Relaxed structures: Lu2InAl2As

Films of Lu2InAl2As with (010) faces were cut to different thicknesses. Each has the bulk's composition, and bare surfaces. Indices refer to the conventional cell of the ordered crystal (Amm2). The in-plane lattice was held at the bulk's, and all atoms relaxed.

The (010) surface of Lu2InAl2As (Amm2), 4.2 Å film, relaxed in PBE (GPAW):
12
Lattice="10.4205 0 0 0 5.8209 0 0 0 15.1062" pbc="T T F"
As 0.934 0 6.217
In 9.284 2.91 6.174
Lu 2.153 2.91 6.577
Al 5.351 1.407 6.742
Al 5.351 4.414 6.742
Lu 8.187 0 6.837
Lu 2.977 0 8.269
Al 0.141 1.407 8.364
Al 0.141 4.414 8.364
Lu 7.364 2.91 8.529
As 6.145 0 8.889
In 4.074 2.91 8.932

The (010) surface of Lu2InAl2As (Amm2), 6.3 Å film, relaxed in PBE (GPAW):
18
Lattice="10.4205 0 0 0 5.8209 0 0 0 17.2125" pbc="T T F"
In 7.916 2.91 5.43
As 1.126 0 6.533
Al 5.575 1.39 6.528
Al 5.575 4.43 6.528
Lu 8.639 0 6.628
Lu 1.878 2.91 6.842
Lu 3.257 0 8.606
As 6.601 0 8.606
Al 0.042 1.411 8.606
In 4.325 2.91 8.606
Lu 7.679 2.91 8.606
Al 0.042 4.41 8.606
Lu 1.878 2.91 10.371
Lu 8.639 0 10.585
As 1.126 0 10.68
Al 5.575 1.39 10.685
Al 5.575 4.43 10.685
In 7.916 2.91 11.783

The (010) surface of Lu2InAl2As (Amm2), 8.4 Å film, relaxed in PBE (GPAW):
24
Lattice="10.4205 0 0 0 5.8209 0 0 0 19.3187" pbc="T T F"
In 8.334 2.91 5.889
As 1.008 0 6.62
Al 5.982 1.337 6.578
Al 5.982 4.484 6.578
Lu 1.025 2.91 6.691
Lu 8.674 0 6.89
In 4.036 2.91 7.686
Lu 3.348 0 8.277
As 6.611 0 8.877
Al 10.25 1.484 8.96
Lu 7.443 2.91 9.046
Al 10.25 4.337 8.96
Lu 2.233 2.91 10.273
As 1.401 0 10.442
Al 5.04 1.484 10.358
Al 5.04 4.337 10.358
Lu 8.558 0 11.042
In 9.246 2.91 11.633
Lu 3.464 0 12.429
Lu 6.235 2.91 12.627
As 6.218 0 12.699
Al 0.772 1.337 12.741
Al 0.772 4.484 12.741
In 3.124 2.91 13.43
